Relaxed structures: CdIn2SnO6

In CdIn2SnO6, every In atom was replaced by Al or Sc. Each began in the structure of CdIn2SnO6, and the atoms and the lattice relaxed within its symmetry.

CdAl2SnO6 (P-6m2), unstable to distortion according to a learned potential, relaxed in LDA:
{"group": "P-6m2", "cell": {"a": 3.336, "c": 12.257}, "sites": [["Al", "2g", 0, 0, 0.2471], ["Cd", "1c", "1/3", "2/3", 0], ["O", "1a", 0, 0, 0], ["O", "1b", 0, 0, 0.5], ["O", "2h", "1/3", "2/3", 0.2008], ["O", "2i", "2/3", "1/3", 0.3363], ["Sn", "1f", "2/3", "1/3", 0.5]]}

CdSc2SnO6 (P-6m2), unstable to distortion according to a learned potential, relaxed in r2SCAN:
{"group": "P-6m2", "cell": {"a": 3.526, "c": 12.252}, "sites": [["Cd", "1c", "1/3", "2/3", 0], ["O", "1a", 0, 0, 0], ["O", "1b", 0, 0, 0.5], ["O", "2h", "1/3", "2/3", 0.1958], ["O", "2i", "2/3", "1/3", 0.3399], ["Sc", "2g", 0, 0, 0.24], ["Sn", "1f", "2/3", "1/3", 0.5]]}

CdSc2SnO6 (P-6m2), unstable to distortion according to a learned potential, relaxed in LDA:
{"group": "P-6m2", "cell": {"a": 3.487, "c": 12.002}, "sites": [["Cd", "1c", "1/3", "2/3", 0], ["O", "1a", 0, 0, 0], ["O", "1b", 0, 0, 0.5], ["O", "2h", "1/3", "2/3", 0.1943], ["O", "2i", "2/3", "1/3", 0.3367], ["Sc", "2g", 0, 0, 0.2389], ["Sn", "1f", "2/3", "1/3", 0.5]]}

CdSc2SnO6 (P-6m2), held on the lattice of CdIn2SnO6, relaxed in r2SCAN:
{"group": "P-6m2", "cell": {"a": 3.558, "c": 12.545}, "sites": [["Cd", "1c", "1/3", "2/3", 0], ["O", "1a", 0, 0, 0], ["O", "1b", 0, 0, 0.5], ["O", "2h", "1/3", "2/3", 0.1993], ["O", "2i", "2/3", "1/3", 0.3429], ["Sc", "2g", 0, 0, 0.2437], ["Sn", "1f", "2/3", "1/3", 0.5]]}

CdSc2SnO6 (P-6m2), held on the lattice of CdIn2SnO6, relaxed in LDA:
{"group": "P-6m2", "cell": {"a": 3.524, "c": 12.343}, "sites": [["Cd", "1c", "1/3", "2/3", 0], ["O", "1a", 0, 0, 0], ["O", "1b", 0, 0, 0.5], ["O", "2h", "1/3", "2/3", 0.1978], ["O", "2i", "2/3", "1/3", 0.3401], ["Sc", "2g", 0, 0, 0.2428], ["Sn", "1f", "2/3", "1/3", 0.5]]}
